Relaxed structures: BiSbS3

One point defect at a time was put into BiSbS3: Sb vacancy (5-fold site); S vacancy (next to 2 Sb). The perfect cell has 30 atoms. Its lattice was held, and the atoms relaxed.

A neutral Sb vacancy (5-fold site) in BiSbS3 (Cm), 30-atom cell, spin-polarized, relaxed in PBE+D3(BJ) (GPAW):
29
Lattice="0.7671 0 -8.777 7.1485 -5.7652 0.1023 -7.1485 -5.7652 -0.1023" pbc="T T T"
S -1.371 -9.578 -8.712
S -1.42 -5.765 -8.676
S -1.371 -1.953 -8.712
S 2.342 -5.765 -8.298
Bi 0.061 -7.698 -7.145
Bi 0.061 -3.832 -7.145
Bi 7.332 -5.765 -7.032
Bi 3.787 -7.679 -6.87
Bi 3.787 -3.851 -6.87
Bi -3.328 -5.765 -6.825
S 1.381 -9.61 -5.751
S 1.381 -1.921 -5.751
S -1.997 -7.662 -5.491
S 5.217 -5.765 -5.496
S -1.997 -3.869 -5.491
S 1.137 -5.765 -5.33
S -0.041 -5.765 -3.619
S -0.402 -9.577 -3.169
S -4.441 -5.765 -3.17
S -0.402 -1.954 -3.169
S 2.91 -7.643 -3.068
S 2.91 -3.888 -3.068
Sb -6.639 -5.765 -1.98
Sb -3.143 -7.813 -1.876
Sb 0.784 -7.732 -1.912
Sb 0.784 -3.798 -1.912
Sb -3.143 -3.717 -1.876
S 2.075 -9.549 -0.165
S 2.075 -1.981 -0.165

A neutral S vacancy (next to 2 Sb) in BiSbS3 (Cm), 30-atom cell, relaxed in PBE+D3(BJ) (GPAW):
29
Lattice="0.7671 0 -8.777 7.1485 -5.7652 0.1023 -7.1485 -5.7652 -0.1023" pbc="T T T"
S -1.366 -9.615 -8.763
S -1.266 -5.765 -8.803
S -1.366 -1.915 -8.763
Bi 0.248 -7.684 -7.086
Bi 0.248 -3.846 -7.086
Bi -3.302 -5.765 -7.002
Bi 7.383 -5.765 -6.933
Bi 3.865 -7.694 -6.825
Bi 3.865 -3.837 -6.825
S 1.516 -9.632 -5.725
S 1.37 -5.765 -5.653
S 1.516 -1.898 -5.725
S -1.909 -7.678 -5.58
S -1.909 -3.852 -5.58
S 5.23 -5.765 -5.426
S -4.461 -5.765 -3.159
S -0.5 -9.576 -3.116
S 2.672 -7.677 -3.059
S 2.672 -3.853 -3.059
S -0.5 -1.954 -3.116
Sb 0.454 -7.562 -1.898
Sb -6.667 -5.765 -1.941
Sb 0.454 -3.968 -1.898
Sb -3.199 -7.718 -1.791
Sb -3.199 -3.813 -1.791
Sb 3.954 -5.765 -1.684
S 2.097 -9.592 -0.057
S 2.048 -5.765 -0.08
S 2.097 -1.938 -0.057
